Computed properties of Li6Ag2B (Fm-3m)

Li6Ag2B was modelled from Pd6Ag2B (I4/mmm) by replacing Pd by Li.

Method
We optimised the atoms and lattice with plane-wave r2SCAN in our DFT code, keeping the symmetry. For comparison we relaxed it with PBEsol (our DFT code), the machine-learned potential PET-MAD-S 1.6 and optB86b-vdW (VASP).

Computing times, on virtual CPUs of a shared AMD EPYC server
Method | k-points | One run
r2SCAN (our DFT code) | 8×8×8 | 26 s on 1 CPU
PBEsol (our DFT code) | 8×8×8 | 18 s on 1 CPU
optB86b-vdW (VASP) | 8×8×8 | not given
SCAN (GPAW) | 8×8×8 | not given
HSE06 (our DFT code) | 8×8×8 | 32 s on 8 CPUs
PET-MAD-S 1.6 | n/a | under 1 s on 1 CPU
One run is the wall time to compute the 9-atom cell from scratch, at fixed geometry with those k-points, plus any analysis of its bands, orbitals and charges, which differs between methods.

A machine-learned potential finds that this structure, once disturbed, distorts and gains at least 118 meV per atom. The density of states is a broadened average over interpolated bands, and can be 20% or more from the value at the Fermi level itself.

Structure
The crystal is cubic (Fm-3m). Its primitive cell in extended XYZ format, in Å:
9
Lattice="-2.9253 2.9253 4.137 2.9253 -2.9253 4.137 2.9253 2.9253 -4.137" pbc="T T T"
B 0 0 0
Li 0 0 2.134
Li 0 0 6.14
Li 1.509 1.509 0
Li 1.416 1.416 4.137
Li 1.416 -1.416 4.137
Li -1.416 1.416 4.137
Ag 0 2.925 2.068
Ag 2.925 0 2.068

Properties
Property | r2SCAN | PBEsol | PET-MAD-S 1.6 | optB86b-vdW
Formation energy (eV/atom) | 0.226 | 0.219 | 0.244 | 0.183
Volume per atom (Å³) | 15.73 | 15.15 | 15.91 | 15.51
Density of states at E_F (states/eV per atom) | 0.40 | 0.41 | n/a | 0.42
Highest phonon at Γ (cm⁻¹) | n/a | 582 | 578 | n/a

It has no band gap in r2SCAN. It has none in HSE06 either.

Stability
At 0 K, PET-MAD-S 1.6 finds almost no stiffness against one strain. In r2SCAN it is unstable against its elements.